Rh2Pd7 (P-31m)

The starting structure is a calculated one from the Alexandria database (agm005532563).

We optimised the atoms and lattice with plane-wave r2SCAN in our DFT code, keeping the symmetry. We then ran the hybrid HSE06 (our DFT code) on the result. For comparison we relaxed it with PBEsol (our DFT code) and the machine-learned potential PET-MAD-S 1.6.

Computing times, on virtual CPUs of a shared AMD EPYC server
Method | k-points | One run
r2SCAN (our DFT code) | 8×8×5 | 55 s on 1 CPU
r2SCAN (VASP) | 8×8×5 | not given
PBEsol (our DFT code) | 8×8×5 | 33 s on 1 CPU
r2SCAN (our DFT code, second run) | 8×8×5 | 42 s on 1 CPU
HSE06 (our DFT code) | 8×8×5 | 72 s on 8 CPUs
PET-MAD-S 1.6 | n/a | under 1 s on 1 CPU
One run is the wall time to compute the 9-atom cell from scratch, at fixed geometry with those k-points, plus any analysis of its bands, orbitals and charges, which differs between methods.

HSE06 tends to make a metal's bands too wide and its moments too large, so a GGA is often nearer to measurement. The density of states is a broadened average over interpolated bands, and can be 20% or more from the value at the Fermi level itself.

Property | r2SCAN | HSE06 | PBEsol | PET-MAD-S 1.6
Formation energy (eV/atom) | 0.059 | n/a | 0.055 | 0.031
Volume per atom (Å³) | 14.63 | n/a | 14.31 | 14.58
Bulk modulus (GPa) | n/a | n/a | 223 | 205
Density of states at E_F (states/eV per atom) | 1.94 | 1.25 | 2.02 | n/a
Shear modulus (GPa) | n/a | n/a | 74 | 58
Debye temperature from elasticity (K) | n/a | n/a | 338 | 302
Highest phonon at Γ (cm⁻¹) | n/a | n/a | 216 | 208

It has no band gap in r2SCAN, and the states at the Fermi level are mainly Pd d and Rh d. It has none in HSE06 either.

At 0 K, PBEsol finds no imaginary vibration at the zone centre. In r2SCAN it is unstable against its elements.

data_Rh2Pd7
_symmetry_space_group_name_H-M 'P-31m'
_symmetry_Int_Tables_number 162
_cell_length_a 4.753
_cell_length_b 4.753
_cell_length_c 6.731
_cell_angle_alpha 90
_cell_angle_beta 90
_cell_angle_gamma 120
loop_
_atom_site_label
_atom_site_fract_x
_atom_site_fract_y
_atom_site_fract_z
Rh1 0.3333 0.6667 0
Pd1 0 0 0
Pd2 0 0.3341 0.3312